Ba3Sr3Co2N6 (P-6)

This crystal was derived from Ba3Sr3Mn2N6 (P-6; itself made from Ba3CrN3 by substitution) by replacing Mn by Co.

How was it computed?
The geometry is from PBEsol (VASP, 520 eV cutoff) under symmetry constraints. Single-point runs followed with LDA (Quantum ESPRESSO). Values from the machine-learned potential PET-OMat-S follow a separate relaxation.

Computing times, on virtual CPUs of a shared server
Method | k-points | One run
PBEsol (VASP) | 5×5×6 | not given
LDA (Quantum ESPRESSO) | 5×5×6 | 4.7 min on 8 CPUs
PET-OMat-S | n/a | under 1 s on 1 CPU
One run is the wall time to compute the 14-atom cell from scratch, at fixed geometry with those k-points, plus any analysis of its bands, orbitals and charges, which differs between methods.

Bulk Ba3Sr3Co2N6 was computed with parallel spins. At its relaxed geometry under PBEsol, one antiparallel start ends within 15 meV per magnetic atom, so the true order is left open.

What does the calculation predict?
Method | Formation energy (eV/atom) | Spin moment per atom (μB) | Volume per atom (Å³) | Bulk modulus (GPa)
PBEsol | −0.558 | 0.19 | 20.04 | n/a
PET-OMat-S | −0.487 | n/a | 21.75 | 30
LDA | n/a | 0.12 | n/a | n/a

It has no band gap in PBEsol, and the states at the Fermi level are mainly Co d and N p. Local-orbital PBE in the program CP2K has no result, as it didn't converge within the allowed steps.

What is known of its stability?
At 0 K, PET-OMat-S finds no imaginary vibration in a supercell of 28 atoms.

Where are the atoms?
The crystal is hexagonal (P-6). Its primitive cell in POSCAR format:
Ba3Sr3Co2N6
1.0
-7.7435 0 0
3.8717 -6.706 0
0 0 5.4018
N Co Sr Ba
6 2 3 3
Direct
0.5638 0.6802 0
0.877 0.5671 0.5
0.69 0.123 0.5
0.3198 0.8836 0
0.1164 0.4362 0
0.4329 0.31 0.5
0.6667 0.3333 0.5
0.3333 0.6667 0
0.9204 0.6318 0
0.7115 0.0796 0
0.3682 0.2885 0
0.6411 0.7311 0.5
0.2689 0.91 0.5
0.09 0.3589 0.5